Computed properties of Cs2NiF4 (I4/mmm)

This crystal was built from Cs2MnCl4 (I4/mmm) by replacing Cl by F, then replacing Mn by Ni.

Method
Structure relaxed by HSE06 in our DFT code. Also run on that structure: PBEsol+SOC (VASP). Relaxed separately: r2SCAN (our DFT code).

Computing times, on virtual CPUs of a shared AMD EPYC server
Method | k-points | One run
HSE06 (our DFT code) | 4×4×4 | 61 s on 6 CPUs
r2SCAN (our DFT code) | 4×4×4 | 82 s on 1 CPU
PBEsol+SOC (VASP) | 4×4×4 | not given
OFR2 (VASP) | 4×4×4 | not given
r2SCAN+rVV10 (our DFT code) | 4×4×4 | 34 s on 1 CPU
HSEsol (our DFT code) | 3×3×3 | 48 s on 2 CPUs
PBEsol+DMFT (w2dynamics) | 8×8×8 | not given
One run is the wall time to compute the 14-atom cell from scratch, at fixed geometry with those k-points, plus any analysis of its bands, orbitals and charges, which differs between methods. Semilocal runs correct the energies, forces and stresses of HSEsol (our DFT code) for a coarse k-mesh, and a single run's time leaves them out. DMFT's k-points and times are for primitive cells, which can have fewer atoms, and one run covers its bands and all the iterations of its loop.

Bulk Cs2NiF4 was computed with one antiparallel order, which can lower its symmetry. At its relaxed geometry under PBEsol, the parallel order ends about 145 meV per magnetic atom higher, and no other order was tried.

Structure
The crystal is tetragonal (I4/mmm). Its 14-atom cell in POSCAR format:
Cs2NiF4
1.0
4.2297 4.2297 0
-4.2297 4.2297 0
-2.1149 2.1149 7.4231
F Ni Cs
8 2 4
Direct
0.75 0.75 0
0.75 0.25 0
0.5 0.3667 0.2666
0.5 0.6333 0.7334
0.25 0.25 0
0.25 0.75 0
0 0.8667 0.2666
0 0.1333 0.7334
0 0 0
0.5 0.5 0
0.5 0.1461 0.7077
0.5 0.8539 0.2923
0 0.6461 0.7077
0 0.3539 0.2923

Properties
Band gap (eV): HSE06 gives 6.04, r2SCAN gives 3.12, PBEsol+SOC gives 1.20
Formation energy (eV/atom): HSE06 gives −2.678, r2SCAN gives −2.691
Volume per atom (Å³): HSE06 gives 18.97, r2SCAN gives 18.39
Bulk modulus (GPa): HSE06 gives 30, r2SCAN gives 39
Harmonic-mean electron mass (m_e): r2SCAN gives 8.036
Shear modulus (GPa): HSE06 gives 15, r2SCAN gives 18

The hybrid HSEsol in our DFT code disagrees on the harmonic-mean electron mass, giving 5.009 m_e. Dynamical mean-field theory (PBEsol+DMFT in w2dynamics; U = 8.9 eV and J = 0.93 eV on Ni d; a static U of 12 eV on F p) describes the paramagnet at 600 K. Such results depend on U and J. The paramagnet is an insulator, but the Monte Carlo doesn't settle the size of its gap. It has unscreened d moments of up to 1.9 μB.

Stability
At 0 K, PBEsol in our DFT code finds no imaginary vibration at the zone centre.